Relaxed structures: NiB

In NiB, every Ni atom was replaced by Fe or Mo. Each began in the structure of NiB, and the atoms and the lattice relaxed within its symmetry.

NiB (Cmcm), relaxed in PBE (Quantum ESPRESSO):
{"group": "Cmcm", "cell": {"a": 2.949, "b": 7.36, "c": 2.979}, "sites": [["B", "4c", 0, 0.4333, 0.25], ["Ni", "4c", 0, 0.147, 0.25]]}

NiB (Cmcm), relaxed in WC (SIESTA):
{"group": "Cmcm", "cell": {"a": 2.907, "b": 7.322, "c": 2.971}, "sites": [["B", "4c", 0, 0.4315, 0.25], ["Ni", "4c", 0, 0.1472, 0.25]]}

FeB (Cmcm), spin-polarized, relaxed in PBE (Quantum ESPRESSO):
{"group": "Cmcm", "cell": {"a": 2.896, "b": 7.523, "c": 2.943}, "sites": [["B", "4c", 0, 0.431, 0.25], ["Fe", "4c", 0, 0.1432, 0.25]]}

MoB (Cmcm), relaxed in PBE (Quantum ESPRESSO):
{"group": "Cmcm", "cell": {"a": 3.156, "b": 8.52, "c": 3.085}, "sites": [["B", "4c", 0, 0.4405, 0.75], ["Mo", "4c", 0, 0.1444, 0.75]]}

MoB (Cmcm), relaxed in WC (SIESTA):
{"group": "Cmcm", "cell": {"a": 3.142, "b": 8.478, "c": 3.08}, "sites": [["B", "4c", 0, 0.4394, 0.75], ["Mo", "4c", 0, 0.1447, 0.75]]}

MoB (Cmcm), held on the lattice of NiB, relaxed in PBE (Quantum ESPRESSO):
{"group": "Cmcm", "cell": {"a": 2.949, "b": 7.36, "c": 2.979}, "sites": [["B", "4c", 0, 0.4383, 0.25], ["Mo", "4c", 0, 0.146, 0.25]]}

MoB (Cmcm), held on the lattice of NiB, relaxed in PBEsol (VASP):
{"group": "Cmcm", "cell": {"a": 2.889, "b": 7.31, "c": 2.971}, "sites": [["B", "4c", 0, 0.4379, 0.25], ["Mo", "4c", 0, 0.1463, 0.25]]}
